Relaxed structures: CaAlAsO

One point defect at a time was put into CaAlAsO: O vacancy; Al interstitial; Ar interstitial. The perfect cell has 32 atoms. Its lattice was held, and the atoms relaxed.

CaAlAsO (P63mc), relaxed in r2SCAN:
{"group": "P6_3mc", "cell": {"a": 3.897, "c": 11.28}, "sites": [["Al", "2a", 0, 0, 0.281], ["As", "2b", "1/3", "2/3", 0.698], ["Ca", "2b", "1/3", "2/3", 0.0005], ["O", "2a", 0, 0, 0.4363]]}

A neutral O vacancy in CaAlAsO (P63mc), 32-atom cell, relaxed in r2SCAN:
{"group": "P3m1", "cell": {"a": 7.794, "c": 11.28}, "sites": [["Al", "1b", "1/3", "2/3", 0.2002], ["Al", "1b", "1/3", "2/3", 0.7204], ["Al", "3d", 0.3303, 0.1651, 0.7202], ["Al", "3d", 0.3371, 0.1686, 0.2208], ["As", "1a", 0, 0, 0.2993], ["As", "1c", "2/3", "1/3", 0.8007], ["As", "3d", 0.0039, 0.502, 0.3022], ["As", "3d", 0.1672, 0.3344, 0.806], ["Ca", "1a", 0, 0, 0.0046], ["Ca", "1c", "2/3", "1/3", 0.4996], ["Ca", "3d", 0.1675, 0.335, 0.4967], ["Ca", "3d", 0.5076, 0.0152, 0.9982], ["O", "1b", "1/3", "2/3", 0.5655], ["O", "3d", 0.3311, 0.1656, 0.5652], ["O", "3d", 0.3374, 0.1687, 0.0647]]}

A neutral O vacancy in CaAlAsO (P63mc), 32-atom cell, relaxed in PBEsol:
{"group": "P3m1", "cell": {"a": 7.763, "c": 11.214}, "sites": [["Al", "1b", "1/3", "2/3", 0.1979], ["Al", "1b", "1/3", "2/3", 0.7203], ["Al", "3d", 0.3299, 0.1649, 0.7201], ["Al", "3d", 0.3376, 0.1688, 0.2208], ["As", "1a", 0, 0, 0.3006], ["As", "1c", "2/3", "1/3", 0.802], ["As", "3d", 0.0054, 0.5027, 0.3034], ["As", "3d", 0.1673, 0.3346, 0.808], ["Ca", "1a", 0, 0, 0.0056], ["Ca", "1c", "2/3", "1/3", 0.4998], ["Ca", "3d", 0.1675, 0.335, 0.4969], ["Ca", "3d", 0.5079, 0.0158, 0.9984], ["O", "1b", "1/3", "2/3", 0.5636], ["O", "3d", 0.3311, 0.1655, 0.5634], ["O", "3d", 0.3376, 0.1688, 0.0629]]}

A neutral Al interstitial in CaAlAsO (P63mc), 32-atom cell, spin-polarized, relaxed in r2SCAN:
33
Lattice="7.794 0 0 -3.897 6.7498 0 0 0 11.28" pbc="T T T"
Ca 3.898 2.204 0.08
O 0.001 0.004 0.675
O -1.904 3.374 0.706
O 1.906 3.374 0.706
O 0.001 6.718 0.698
Al 0.001 0.017 2.421
Al -1.894 3.409 2.449
Al 1.896 3.409 2.449
Al 0.001 6.749 2.442
As 3.898 2.295 3.283
As 0.001 2.245 3.41
As -1.938 5.66 3.374
As 1.94 5.66 3.374
Ca 2.132 1.261 5.444
Ca 5.664 1.261 5.444
Ca 3.898 4.679 5.458
Ca 0.001 4.423 5.67
O 3.898 0.043 6.306
O 2.199 3.538 6.301
O 5.597 3.538 6.301
O 3.898 6.708 6.658
Al 0.001 1.738 7.306
Al 1.971 3.395 8.026
Al 5.825 3.395 8.026
Al 3.898 0 8.057
Al 3.898 6.314 8.41
As 1.928 1.082 9.033
As 5.868 1.082 9.033
As 0.001 4.517 8.985
As 3.898 4.193 9.269
Ca 0.001 2.256 11.214
Ca -1.93 5.605 11.256
Ca 1.932 5.605 11.256

A neutral Al interstitial in CaAlAsO (P63mc), 32-atom cell, spin-polarized, relaxed in PBEsol:
33
Lattice="7.7626 0 0 -3.8813 6.7226 0 0 0 11.2136" pbc="T T T"
Ca 3.882 2.194 0.111
O 0.001 0.008 0.659
O -1.892 3.359 0.685
O 1.894 3.359 0.685
O 0.001 6.692 0.676
Al 0.001 0.011 2.417
Al -1.875 3.396 2.438
Al 1.877 3.396 2.438
Al 0.001 6.719 2.433
As 3.882 2.294 3.268
As 0.001 2.23 3.426
As -1.929 5.634 3.374
As 1.931 5.634 3.374
Ca 2.131 1.248 5.394
Ca 5.634 1.248 5.394
Ca 3.882 4.649 5.42
Ca 0.001 4.414 5.624
O 3.882 0.036 6.235
O 2.179 3.507 6.245
O 5.586 3.507 6.245
O 3.882 6.669 6.597
Al 0.001 1.74 7.239
Al 3.882 0.012 7.993
Al 1.975 3.401 7.985
Al 5.789 3.401 7.985
Al 3.882 6.285 8.364
As 0.001 4.506 8.943
As 1.918 1.088 8.986
As 5.847 1.088 8.986
As 3.882 4.169 9.255
Ca 0.001 2.245 11.155
Ca -1.925 5.585 11.207
Ca 1.927 5.585 11.207

A neutral Ar interstitial in CaAlAsO (P63mc), 32-atom cell, relaxed in r2SCAN:
{"group": "P3m1", "cell": {"a": 7.794, "c": 11.28}, "sites": [["Al", "1b", "1/3", "2/3", 0.2168], ["Al", "1b", "1/3", "2/3", 0.7253], ["Al", "3d", 0.3303, 0.1651, 0.2191], ["Al", "3d", 0.3549, 0.1775, 0.724], ["Ar", "1a", 0, 0, 0.5942], ["As", "1a", 0, 0, 0.3033], ["As", "1c", "2/3", "1/3", 0.826], ["As", "3d", 0.0024, 0.5012, 0.3001], ["As", "3d", 0.1664, 0.3328, 0.8029], ["Ca", "1a", 0, 0, 0.9969], ["Ca", "1c", "2/3", "1/3", 0.4838], ["Ca", "3d", 0.0021, 0.501, 0.0009], ["Ca", "3d", 0.1761, 0.3522, 0.4977], ["O", "1b", "1/3", "2/3", 0.0628], ["O", "1b", "1/3", "2/3", 0.5676], ["O", "3d", 0.3306, 0.1653, 0.0649], ["O", "3d", 0.3722, 0.1861, 0.5695]]}

A neutral Ar interstitial in CaAlAsO (P63mc), 32-atom cell, relaxed in PBEsol:
{"group": "P3m1", "cell": {"a": 7.763, "c": 11.214}, "sites": [["Al", "1b", "1/3", "2/3", 0.2165], ["Al", "1b", "1/3", "2/3", 0.7253], ["Al", "3d", 0.33, 0.165, 0.2191], ["Al", "3d", 0.3553, 0.1776, 0.7234], ["Ar", "1a", 0, 0, 0.5971], ["As", "1a", 0, 0, 0.3061], ["As", "1c", "2/3", "1/3", 0.8277], ["As", "3d", 0.0026, 0.5013, 0.3014], ["As", "3d", 0.1661, 0.3323, 0.8043], ["Ca", "1a", 0, 0, 0.997], ["Ca", "1c", "2/3", "1/3", 0.4831], ["Ca", "3d", 0.0024, 0.5012, 0.0014], ["Ca", "3d", 0.1757, 0.3514, 0.4984], ["O", "1b", "1/3", "2/3", 0.0608], ["O", "1b", "1/3", "2/3", 0.566], ["O", "3d", 0.3303, 0.1651, 0.0631], ["O", "3d", 0.3711, 0.1856, 0.567]]}
